Relaxed structures: CuInSn

In CuInSn, every In atom was replaced by Ag, Sb or Au. Each began in the structure of CuInSn, and the atoms and the lattice relaxed within its symmetry.

CuInSn (R-3m), relaxed in PBEsol (VASP):
{"group": "R-3m", "cell": {"a": 4.468, "c": 21.902}, "sites": [["Cu", "6c", 0, 0, 0.2483], ["In", "6c", 0, 0, 0.3729], ["Sn", "6c", 0, 0, 0.1228]]}

CuInSn (R-3m), relaxed in SOGGA11 (VASP):
{"group": "R-3m", "cell": {"a": 4.584, "c": 22.449}, "sites": [["Cu", "6c", 0, 0, 0.2482], ["In", "6c", 0, 0, 0.3734], ["Sn", "6c", 0, 0, 0.1231]]}

CuAgSn (R-3m), relaxed in PBEsol (VASP):
{"group": "R-3m", "cell": {"a": 4.407, "c": 20.119}, "sites": [["Ag", "6c", 0, 0, 0.3713], ["Cu", "6c", 0, 0, 0.2419], ["Sn", "6c", 0, 0, 0.1085]]}

CuAgSn (R-3m), relaxed in SOGGA11 (VASP):
{"group": "R-3m", "cell": {"a": 4.537, "c": 20.765}, "sites": [["Ag", "6c", 0, 0, 0.3723], ["Cu", "6c", 0, 0, 0.2423], ["Sn", "6c", 0, 0, 0.11]]}

CuSbSn (R-3m), relaxed in SOGGA11 (VASP):
{"group": "R-3m", "cell": {"a": 4.651, "c": 22.689}, "sites": [["Cu", "6c", 0, 0, 0.2517], ["Sb", "6c", 0, 0, 0.3771], ["Sn", "6c", 0, 0, 0.1254]]}

CuAuSn (R-3m), unstable to distortion according to a learned potential, relaxed in SOGGA11 (VASP):
{"group": "R-3m", "cell": {"a": 4.49, "c": 20.452}, "sites": [["Au", "6c", 0, 0, 0.3761], ["Cu", "6c", 0, 0, 0.2484], ["Sn", "6c", 0, 0, 0.1118]]}

CuAuSn (R-3m), held on the lattice of CuInSn, relaxed in PBEsol (VASP):
{"group": "R-3m", "cell": {"a": 4.468, "c": 21.903}, "sites": [["Au", "6c", 0, 0, 0.3734], ["Cu", "6c", 0, 0, 0.252], ["Sn", "6c", 0, 0, 0.1127]]}

CuAuSn (R-3m), held on the lattice of CuInSn, relaxed in SOGGA11 (VASP):
{"group": "R-3m", "cell": {"a": 4.584, "c": 22.445}, "sites": [["Au", "6c", 0, 0, 0.3745], ["Cu", "6c", 0, 0, 0.253], ["Sn", "6c", 0, 0, 0.1139]]}
